Relaxed structures: Ga2Al2N3As

In Ga2Al2N3As, one Ga atom in 8 (4-fold site) was replaced by Fe, Zn or Cd. All runs used one cell of 32 atoms, in which the atoms and the lattice relaxed.

Ga2Al2N3As (P3m1), relaxed in PBE (VASP):
{"group": "P3m1", "cell": {"a": 3.351, "c": 11.347}, "sites": [["Al", "1c", "2/3", "1/3", 0.5123], ["Al", "1c", "2/3", "1/3", 0.9534], ["As", "1a", 0, 0, 0.0702], ["Ga", "1a", 0, 0, 0.2912], ["Ga", "1a", 0, 0, 0.7335], ["N", "1a", 0, 0, 0.5586], ["N", "1c", "2/3", "1/3", 0.3436], ["N", "1c", "2/3", "1/3", 0.7871]]}

Fe substituting for Ga (4-fold site) in Ga2Al2N3As (P3m1), 1 in 8, spin-polarized, relaxed in PBE (VASP):
{"group": "P3m1", "cell": {"a": 6.673, "c": 11.335}, "sites": [["Al", "1b", "1/3", "2/3", 0.0478], ["Al", "1b", "1/3", "2/3", 0.4864], ["Al", "3d", 0.3299, 0.165, 0.4859], ["Al", "3d", 0.3306, 0.1653, 0.0498], ["As", "1a", 0, 0, 0.927], ["As", "3d", 0.5009, 0.0017, 0.9292], ["Fe", "1a", 0, 0, 0.2652], ["Ga", "1a", 0, 0, 0.7024], ["Ga", "3d", 0.5001, 0.0003, 0.7073], ["Ga", "3d", 0.5019, 0.0037, 0.2669], ["N", "1a", 0, 0, 0.4488], ["N", "1b", "1/3", "2/3", 0.213], ["N", "1b", "1/3", "2/3", 0.6567], ["N", "3d", 0.0004, 0.5002, 0.4422], ["N", "3d", 0.3354, 0.1677, 0.6569], ["N", "3d", 0.3429, 0.1714, 0.2127]]}

Zn substituting for Ga (4-fold site) in Ga2Al2N3As (P3m1), 1 in 8, relaxed in PBE (VASP):
{"group": "P3m1", "cell": {"a": 6.672, "c": 11.355}, "sites": [["Al", "1b", "1/3", "2/3", 0.0479], ["Al", "1b", "1/3", "2/3", 0.4862], ["Al", "3d", 0.3301, 0.1651, 0.4868], ["Al", "3d", 0.3321, 0.1661, 0.0488], ["As", "1a", 0, 0, 0.9277], ["As", "3d", 0.5004, 0.0007, 0.9287], ["Ga", "1a", 0, 0, 0.7036], ["Ga", "3d", 0.5001, 0.0002, 0.7074], ["Ga", "3d", 0.5021, 0.0041, 0.2666], ["N", "1a", 0, 0, 0.4501], ["N", "1b", "1/3", "2/3", 0.2129], ["N", "1b", "1/3", "2/3", 0.6564], ["N", "3d", 0.0002, 0.5001, 0.4419], ["N", "3d", 0.3353, 0.1677, 0.6573], ["N", "3d", 0.3434, 0.1717, 0.2115], ["Zn", "1a", 0, 0, 0.268]]}

Cd substituting for Ga (4-fold site) in Ga2Al2N3As (P3m1), 1 in 8, relaxed in PBE (VASP):
{"group": "P3m1", "cell": {"a": 6.721, "c": 11.418}, "sites": [["Al", "1b", "1/3", "2/3", 0.0491], ["Al", "1b", "1/3", "2/3", 0.4861], ["Al", "3d", 0.332, 0.166, 0.4906], ["Al", "3d", 0.3383, 0.1692, 0.0451], ["As", "1a", 0, 0, 0.929], ["As", "3d", 0.004, 0.502, 0.9272], ["Cd", "1a", 0, 0, 0.2659], ["Ga", "1a", 0, 0, 0.7024], ["Ga", "3d", 0.0005, 0.5003, 0.7082], ["Ga", "3d", 0.5032, 0.0063, 0.2665], ["N", "1a", 0, 0, 0.4632], ["N", "1b", "1/3", "2/3", 0.2137], ["N", "1b", "1/3", "2/3", 0.6557], ["N", "3d", 0.3376, 0.1688, 0.6595], ["N", "3d", 0.3631, 0.1816, 0.2058], ["N", "3d", 0.5003, 0.0006, 0.4421]]}
